Relaxed structures: SnGe5Se3Te3

One point defect at a time was put into SnGe5Se3Te3: Ge vacancy (site 1 of 5); Se-on-Ge antisite (site 5 of 5); Sn interstitial. The perfect cell has 36 atoms. Its lattice was held, and the atoms relaxed.

SnGe5Se3Te3 (Cm), relaxed in r2SCAN (our DFT code):
{"group": "Cm", "cell": {"a": 14.813, "b": 4.108, "c": 11.997, "beta": 118.41}, "sites": [["Ge", "2a", 0.0091, 0, 0.2497], ["Ge", "2a", 0.1693, 0.5, 0.5779], ["Ge", "2a", 0.1883, 0.5, 0.0803], ["Ge", "2a", 0.3449, 0, 0.9174], ["Ge", "2a", 0.3499, 0, 0.4036], ["Se", "2a", 0.1639, 0.5, 0.8504], ["Se", "2a", 0.3183, 0, 0.1702], ["Se", "2a", 0.479, 0.5, 0.4897], ["Sn", "2a", 0.0173, 0, 0.7468], ["Te", "2a", 0.1539, 0.5, 0.3388], ["Te", "2a", 0.3148, 0, 0.6688], ["Te", "2a", 0.4912, 0.5, 0.0063]]}

SnGe5Se3Te3 (Cm), relaxed in PBEsol (our DFT code):
{"group": "Cm", "cell": {"a": 13.892, "b": 4.09, "c": 11.685, "beta": 116.04}, "sites": [["Ge", "2a", 0.003, 0, 0.2515], ["Ge", "2a", 0.1628, 0.5, 0.5775], ["Ge", "2a", 0.185, 0.5, 0.0805], ["Ge", "2a", 0.3406, 0, 0.9192], ["Ge", "2a", 0.3447, 0, 0.4049], ["Se", "2a", 0.1714, 0.5, 0.8494], ["Se", "2a", 0.324, 0, 0.1697], ["Se", "2a", 0.4821, 0.5, 0.4889], ["Sn", "2a", 0.016, 0, 0.7465], ["Te", "2a", 0.157, 0.5, 0.3371], ["Te", "2a", 0.317, 0, 0.6665], ["Te", "2a", 0.4964, 0.5, 0.0082]]}

SnGe5Se3Te3 (Cm), relaxed in LDA (CP2K):
{"group": "Cm", "cell": {"a": 13.894, "b": 4.063, "c": 11.631, "beta": 116.3}, "sites": [["Ge", "2a", 0.0036, 0, 0.2514], ["Ge", "2a", 0.1639, 0.5, 0.578], ["Ge", "2a", 0.1861, 0.5, 0.0801], ["Ge", "2a", 0.3406, 0, 0.9191], ["Ge", "2a", 0.3464, 0, 0.405], ["Se", "2a", 0.1694, 0.5, 0.8484], ["Se", "2a", 0.3234, 0, 0.1694], ["Se", "2a", 0.4822, 0.5, 0.4898], ["Sn", "2a", 0.0162, 0, 0.7464], ["Te", "2a", 0.1563, 0.5, 0.3373], ["Te", "2a", 0.317, 0, 0.6672], ["Te", "2a", 0.4948, 0.5, 0.0079]]}

A neutral Ge vacancy (site 1 of 5) in SnGe5Se3Te3 (Cm), 36-atom cell, relaxed in r2SCAN (our DFT code):
35
Lattice="-7.4059 -6.1615 0.1094 -7.4059 6.1615 0.1094 5.5517 0 -10.6353" pbc="T T T"
Te 5.396 0.014 -10.563
Te -2.01 -2.068 -10.453
Te -1.928 2.054 -10.427
Ge 0.453 0.06 -9.737
Ge -6.953 -2.114 -9.628
Ge -6.95 2.054 -9.548
Se 1.805 -1.963 -8.769
Se 1.94 2.054 -8.788
Se -5.601 -0.091 -8.66
Ge -3.064 -2.022 -7.843
Ge -10.47 -0.032 -7.733
Te -1.383 0.01 -6.992
Te -1.383 4.098 -6.992
Te -1.446 -4.108 -6.935
Ge 0.798 -1.758 -6.377
Ge -6.608 -0.296 -6.268
Ge -6.36 -4.108 -6.228
Se 2.456 0.059 -5.464
Se -4.949 -2.112 -5.354
Se -4.512 2.054 -5.075
Ge -2.684 0.199 -4.511
Ge -2.684 3.908 -4.511
Ge -9.787 2.054 -4.221
Te -0.855 2.054 -3.488
Te -0.771 -2.063 -3.445
Te -8.177 0.009 -3.336
Sn -5.723 -2.017 -2.583
Sn -5.82 2.054 -2.557
Sn -13.129 -0.037 -2.474
Se -4.16 -4.108 -1.507
Se -4.124 0.031 -1.531
Se -4.124 4.077 -1.531
Ge -9.259 -4.108 -0.765
Ge -9.134 0.074 -0.732
Ge -9.134 4.034 -0.732

A neutral Ge vacancy (site 1 of 5) in SnGe5Se3Te3 (Cm), 36-atom cell, relaxed in PBEsol (our DFT code):
35
Lattice="-6.9461 -6.1354 0.0263 -6.9461 6.1354 0.0263 5.0895 0 -10.5185" pbc="T T T"
Te -1.924 -2.059 -10.395
Te 5.023 0.014 -10.422
Te -1.999 2.045 -10.271
Ge 0.272 0.034 -9.673
Ge -6.675 -2.079 -9.646
Ge -6.614 2.045 -9.601
Se 1.741 -1.937 -8.728
Se -5.205 -0.108 -8.702
Se 1.828 2.045 -8.699
Ge -3.067 -2.006 -7.847
Ge -10.013 -0.04 -7.82
Te -1.33 0.03 -6.976
Te -1.33 4.06 -6.976
Te -1.37 -4.09 -6.945
Ge 0.722 -1.881 -6.306
Ge -6.224 -0.164 -6.279
Ge -6.071 -4.09 -6.236
Se 2.398 0.025 -5.358
Se -4.548 -2.07 -5.331
Se -4.446 2.045 -5.216
Ge -2.638 0.163 -4.521
Ge -2.638 3.927 -4.521
Ge -9.412 2.045 -4.363
Te -0.819 -2.007 -3.477
Te -7.765 -0.039 -3.45
Te -0.789 2.045 -3.495
Sn -5.432 -2.009 -2.654
Sn -12.378 -0.037 -2.627
Sn -5.594 2.045 -2.578
Se -10.715 -2.062 -1.56
Se -3.768 0.016 -1.586
Se -10.737 2.045 -1.542
Ge -8.768 -4.09 -0.854
Ge -8.715 0.047 -0.802
Ge -8.715 4.043 -0.802

A neutral Ge vacancy (site 1 of 5) in SnGe5Se3Te3 (Cm), 36-atom cell, relaxed in LDA (CP2K):
35
Lattice="-6.9469 -6.0945 0.0339 -6.9469 6.0945 0.0339 5.102 0 -10.4524" pbc="T T T"
Te 5.016 0.016 -10.366
Te -1.931 -2.047 -10.332
Te -1.971 2.032 -10.229
Ge -6.632 -2.065 -9.574
Ge 0.315 0.034 -9.608
Ge -6.581 2.032 -9.527
Se 1.75 -1.925 -8.673
Se 1.84 2.032 -8.656
Se -5.197 -0.106 -8.639
Ge -3.041 -2 -7.782
Ge -9.988 -0.032 -7.748
Te -1.364 -4.063 -6.891
Te -1.353 0.044 -6.943
Te -1.353 4.019 -6.943
Ge 0.718 -1.822 -6.262
Ge -6.026 -4.063 -6.181
Ge -6.229 -0.209 -6.228
Se -4.557 -2.062 -5.296
Se 2.39 0.031 -5.33
Se -4.46 2.032 -5.126
Ge -2.642 0.168 -4.481
Ge -2.642 3.895 -4.481
Ge -9.38 2.032 -4.306
Te -0.806 2.031 -3.476
Te -0.806 -2.002 -3.442
Te -7.753 -0.03 -3.408
Sn -5.416 -2.006 -2.624
Sn -12.363 -0.026 -2.59
Sn -5.587 2.031 -2.549
Se -10.742 -2.047 -1.554
Se -3.795 0.015 -1.588
Se -10.751 2.031 -1.531
Ge -8.761 -4.063 -0.838
Ge -8.707 0.041 -0.774
Ge -8.707 4.022 -0.774

A neutral Se-on-Ge antisite (site 5 of 5) in SnGe5Se3Te3 (Cm), 36-atom cell, relaxed in r2SCAN (our DFT code):
36
Lattice="-7.4059 -6.1615 0.1094 -7.4059 6.1615 0.1094 5.5517 0 -10.6353" pbc="T T T"
Te -2.08 2.054 -10.49
Te -1.802 -1.911 -10.396
Te -1.802 6.019 -10.396
Ge 0.395 -0.125 -9.801
Ge -7.011 -1.929 -9.692
Ge -6.877 2.054 -9.605
Se 2.032 2.054 -9.135
Se 1.92 -2.075 -8.807
Se -5.486 0.021 -8.698
Ge -3.077 -2.073 -7.902
Ge -3.168 2.054 -7.902
Ge -10.483 0.019 -7.792
Te -1.411 -4.108 -6.959
Te -1.505 -0.014 -7
Te -1.505 4.121 -7
Ge -6.348 0.002 -6.216
Ge -6.348 4.105 -6.216
Ge -6.405 -4.108 -5.887
Se 2.5 0.023 -5.391
Se -4.906 -2.077 -5.282
Se -4.933 2.054 -5.338
Ge -2.508 0.041 -4.436
Ge -9.913 -2.095 -4.327
Ge -9.942 2.054 -4.306
Te -0.78 2.054 -3.638
Te -0.885 -2.035 -3.501
Te -8.291 -0.019 -3.392
Sn -5.808 2.054 -2.604
Sn -5.753 -2.094 -2.548
Sn -13.159 0.04 -2.439
Se -4.235 -0.034 -1.548
Se -4.235 4.142 -1.548
Se -11.481 2.054 -1.393
Ge -9.215 -0.037 -0.741
Ge -9.215 4.145 -0.741
Se -9.449 -4.108 -0.165

A neutral Se-on-Ge antisite (site 5 of 5) in SnGe5Se3Te3 (Cm), 36-atom cell, relaxed in PBEsol (our DFT code):
36
Lattice="-6.9461 -6.1354 0.0263 -6.9461 6.1354 0.0263 5.0895 0 -10.5185" pbc="T T T"
Te -1.821 -1.964 -10.408
Te -1.948 2.045 -10.395
Te -1.821 6.054 -10.408
Ge -6.683 -1.95 -9.658
Ge 0.264 -0.095 -9.684
Ge -6.611 2.045 -9.598
Se 1.876 2.045 -8.825
Se 1.816 -2.074 -8.732
Se -5.13 0.029 -8.706
Ge -3.153 -6.074 -7.864
Ge -3.153 -2.106 -7.864
Ge -3.111 2.045 -7.835
Te -1.384 -4.09 -6.967
Te -1.432 -0.038 -6.971
Te -1.432 4.128 -6.971
Ge -6.088 -4.09 -6.194
Ge -6.086 -0.006 -6.231
Ge -6.086 4.096 -6.231
Se -4.594 -2.056 -5.367
Se 2.352 0.011 -5.393
Se -4.613 2.045 -5.349
Ge -2.517 -4.09 -4.407
Ge -2.541 -0.011 -4.425
Ge -2.541 4.101 -4.425
Te -0.829 -2.041 -3.517
Te -7.775 -0.004 -3.49
Te -0.851 2.045 -3.489
Sn -5.455 -2.078 -2.577
Sn -12.401 0.033 -2.55
Sn -5.442 2.045 -2.625
Se -10.79 -2 -1.553
Se -3.844 -0.045 -1.579
Se -10.699 2.045 -1.542
Ge -8.72 0.009 -0.816
Ge -8.72 4.081 -0.816
Se -8.854 -4.09 -0.704

A neutral Se-on-Ge antisite (site 5 of 5) in SnGe5Se3Te3 (Cm), 36-atom cell, relaxed in LDA (CP2K):
36
Lattice="-6.9469 -6.0945 0.0339 -6.9469 6.0945 0.0339 5.102 0 -10.4524" pbc="T T T"
Te -1.822 -1.951 -10.342
Te -1.956 2.032 -10.327
Te -1.822 6.014 -10.342
Ge -6.662 -1.935 -9.588
Ge 0.285 -0.096 -9.621
Ge -6.584 2.032 -9.524
Se 1.874 2.031 -8.773
Se 1.817 -2.058 -8.675
Se -5.13 0.027 -8.642
Ge -3.133 -6.037 -7.803
Ge -3.133 -2.089 -7.803
Ge -3.091 2.031 -7.782
Te -1.39 -4.063 -6.916
Te -1.432 -0.033 -6.917
Te -1.432 4.096 -6.917
Ge -6.057 -4.063 -6.154
Ge -6.057 -0.008 -6.178
Ge -6.057 4.071 -6.178
Se 2.356 0.01 -5.352
Se -4.591 -2.041 -5.318
Se -4.609 2.031 -5.297
Ge -2.504 -4.063 -4.37
Ge -2.527 -0.008 -4.385
Ge -2.527 4.071 -4.385
Te -0.832 -2.027 -3.487
Te -7.779 -0.005 -3.453
Te -0.844 2.031 -3.468
Sn -5.441 2.031 -2.606
Sn -5.445 -2.062 -2.547
Sn -12.392 0.031 -2.513
Se -3.855 -0.034 -1.572
Se -10.802 -1.998 -1.538
Se -10.723 2.031 -1.526
Ge -8.715 0.005 -0.802
Ge -8.715 4.058 -0.802
Se -8.873 -4.063 -0.696
